Relaxed structures: CaPdAlSi2

In CaPdAlSi2, every Ca atom was replaced by Sr, Y or Ba. Each began in the structure of CaPdAlSi2, and the atoms and the lattice relaxed within its symmetry.

CaPdAlSi2 (I-4m2), relaxed in BEEF-vdW (VASP):
{"group": "I-4m2", "cell": {"a": 4.11, "c": 10.589}, "sites": [["Al", "2c", 0, 0.5, 0.25], ["Ca", "2a", 0, 0, 0], ["Pd", "2d", 0, 0.5, 0.75], ["Si", "4e", 0, 0, 0.3894]]}

CaPdAlSi2 (I-4m2), relaxed in LDA (GPAW):
{"group": "I-4m2", "cell": {"a": 4.014, "c": 10.434}, "sites": [["Al", "2c", 0, 0.5, 0.25], ["Ca", "2a", 0, 0, 0], ["Pd", "2d", 0, 0.5, 0.75], ["Si", "4e", 0, 0, 0.3889]]}

CaPdAlSi2 (I-4m2), relaxed in r2SCAN+rVV10 (VASP):
{"group": "I-4m2", "cell": {"a": 4.072, "c": 10.511}, "sites": [["Al", "2c", 0, 0.5, 0.25], ["Ca", "2a", 0, 0, 0], ["Pd", "2d", 0, 0.5, 0.75], ["Si", "4e", 0, 0, 0.3887]]}

SrPdAlSi2 (I-4m2), relaxed in PBEsol (our DFT code):
{"group": "I-4m2", "cell": {"a": 4.156, "c": 10.534}, "sites": [["Al", "2c", 0, 0.5, 0.25], ["Pd", "2d", 0, 0.5, 0.75], ["Si", "4e", 0, 0, 0.3854], ["Sr", "2a", 0, 0, 0]]}

SrPdAlSi2 (I-4m2), relaxed in BEEF-vdW (VASP):
{"group": "I-4m2", "cell": {"a": 4.223, "c": 10.617}, "sites": [["Al", "2c", 0, 0.5, 0.25], ["Pd", "2d", 0, 0.5, 0.75], ["Si", "4e", 0, 0, 0.386], ["Sr", "2a", 0, 0, 0]]}

SrPdAlSi2 (I-4m2), relaxed in LDA (GPAW):
{"group": "I-4m2", "cell": {"a": 4.128, "c": 10.455}, "sites": [["Al", "2c", 0, 0.5, 0.25], ["Pd", "2d", 0, 0.5, 0.75], ["Si", "4e", 0, 0, 0.3851], ["Sr", "2a", 0, 0, 0]]}

SrPdAlSi2 (I-4m2), relaxed in r2SCAN+rVV10 (VASP):
{"group": "I-4m2", "cell": {"a": 4.187, "c": 10.554}, "sites": [["Al", "2c", 0, 0.5, 0.25], ["Pd", "2d", 0, 0.5, 0.75], ["Si", "4e", 0, 0, 0.3849], ["Sr", "2a", 0, 0, 0]]}

YPdAlSi2 (I-4m2), relaxed in PBEsol (our DFT code):
{"group": "I-4m2", "cell": {"a": 3.957, "c": 10.642}, "sites": [["Al", "2c", 0, 0.5, 0.25], ["Pd", "2d", 0, 0.5, 0.75], ["Si", "4e", 0, 0, 0.3919], ["Y", "2a", 0, 0, 0]]}

YPdAlSi2 (I-4m2), relaxed in BEEF-vdW (VASP):
{"group": "I-4m2", "cell": {"a": 4.002, "c": 10.734}, "sites": [["Al", "2c", 0, 0.5, 0.25], ["Pd", "2d", 0, 0.5, 0.75], ["Si", "4e", 0, 0, 0.3925], ["Y", "2a", 0, 0, 0]]}

YPdAlSi2 (I-4m2), relaxed in LDA (GPAW):
{"group": "I-4m2", "cell": {"a": 3.926, "c": 10.566}, "sites": [["Al", "2c", 0, 0.5, 0.25], ["Pd", "2d", 0, 0.5, 0.75], ["Si", "4e", 0, 0, 0.3919], ["Y", "2a", 0, 0, 0]]}

YPdAlSi2 (I-4m2), relaxed in r2SCAN+rVV10 (VASP):
{"group": "I-4m2", "cell": {"a": 3.991, "c": 10.586}, "sites": [["Al", "2c", 0, 0.5, 0.25], ["Pd", "2d", 0, 0.5, 0.75], ["Si", "4e", 0, 0, 0.3913], ["Y", "2a", 0, 0, 0]]}

BaPdAlSi2 (I-4m2), relaxed in BEEF-vdW (VASP):
{"group": "I-4m2", "cell": {"a": 4.361, "c": 10.711}, "sites": [["Al", "2c", 0, 0.5, 0.25], ["Ba", "2a", 0, 0, 0], ["Pd", "2d", 0, 0.5, 0.75], ["Si", "4e", 0, 0, 0.3805]]}

BaPdAlSi2 (I-4m2), relaxed in LDA (GPAW):
{"group": "I-4m2", "cell": {"a": 4.257, "c": 10.578}, "sites": [["Al", "2c", 0, 0.5, 0.25], ["Ba", "2a", 0, 0, 0], ["Pd", "2d", 0, 0.5, 0.75], ["Si", "4e", 0, 0, 0.3795]]}

BaPdAlSi2 (I-4m2), relaxed in r2SCAN+rVV10 (VASP):
{"group": "I-4m2", "cell": {"a": 4.32, "c": 10.681}, "sites": [["Al", "2c", 0, 0.5, 0.25], ["Ba", "2a", 0, 0, 0], ["Pd", "2d", 0, 0.5, 0.75], ["Si", "4e", 0, 0, 0.3787]]}

BaPdAlSi2 (I-4m2), held on the lattice of CaPdAlSi2, relaxed in r2SCAN (our DFT code):
{"group": "I-4m2", "cell": {"a": 4.081, "c": 10.525}, "sites": [["Al", "2c", 0, 0.5, 0.25], ["Ba", "2a", 0, 0, 0], ["Pd", "2d", 0, 0.5, 0.75], ["Si", "4e", 0, 0, 0.3826]]}

BaPdAlSi2 (I-4m2), held on the lattice of CaPdAlSi2, relaxed in PBEsol (our DFT code):
{"group": "I-4m2", "cell": {"a": 4.047, "c": 10.51}, "sites": [["Al", "2c", 0, 0.5, 0.25], ["Ba", "2a", 0, 0, 0], ["Pd", "2d", 0, 0.5, 0.75], ["Si", "4e", 0, 0, 0.3838]]}

BaPdAlSi2 (I-4m2), held on the lattice of CaPdAlSi2, relaxed in BEEF-vdW (VASP):
{"group": "I-4m2", "cell": {"a": 4.11, "c": 10.59}, "sites": [["Al", "2c", 0, 0.5, 0.25], ["Ba", "2a", 0, 0, 0], ["Pd", "2d", 0, 0.5, 0.75], ["Si", "4e", 0, 0, 0.3839]]}

BaPdAlSi2 (I-4m2), held on the lattice of CaPdAlSi2, relaxed in LDA (GPAW):
{"group": "I-4m2", "cell": {"a": 4.014, "c": 10.434}, "sites": [["Al", "2c", 0, 0.5, 0.25], ["Ba", "2a", 0, 0, 0], ["Pd", "2d", 0, 0.5, 0.75], ["Si", "4e", 0, 0, 0.3835]]}

BaPdAlSi2 (I-4m2), held on the lattice of CaPdAlSi2, relaxed in r2SCAN+rVV10 (VASP):
{"group": "I-4m2", "cell": {"a": 4.072, "c": 10.51}, "sites": [["Al", "2c", 0, 0.5, 0.25], ["Ba", "2a", 0, 0, 0], ["Pd", "2d", 0, 0.5, 0.75], ["Si", "4e", 0, 0, 0.3828]]}
